ZrNbH4 (R-3m)

This crystal was built from TiNbH4 (R-3m; itself made from TiH2 by substitution) by replacing Ti by Zr.

We optimised the atoms and lattice with plane-wave PBEsol in VASP, keeping the symmetry. For comparison we relaxed it with the machine-learned potential PET-OMat-S.

Computing times, on virtual CPUs of a shared server
Method | k-points | One run
PBEsol (VASP) | 14×14×14 | 3.4 min on 2 CPUs
r2SCAN (VASP) | 14×14×14 | 12 min on 2 CPUs
PET-OMat-S | n/a | under 1 s on 1 CPU
One run is the wall time to compute the 6-atom cell from scratch, at fixed geometry with those k-points, plus any analysis of its bands, orbitals and charges, which differs between methods.

The density of states is a broadened average over interpolated bands, and can be 20% or more from the value at the Fermi level itself.

Property | Method and value
Formation energy (eV/atom) | PBEsol gives −0.491, PET-OMat-S gives −0.413
Volume per atom (Å³) | PBEsol gives 8.30, PET-OMat-S gives 8.59
Bulk modulus (GPa) | PET-OMat-S gives 146
Density of states at E_F (states/eV per atom) | PBEsol gives 0.34

It has no band gap in PBEsol, and the states at the Fermi level are mainly Nb d and Zr d.

At 0 K, PET-OMat-S finds no imaginary vibration in a supercell of 24 atoms.

{"space_group": "R-3m (No. 166, hexagonal axes)", "abc_angstrom": [3.271, 3.271, 16.126], "angles": [90, 90, 120], "sites": [["H", "6c", 0, 0, 0.3796], ["H", "6c", 0, 0, 0.1285], ["Zr", "3a", 0, 0, 0], ["Nb", "3b", 0, 0, 0.5]]}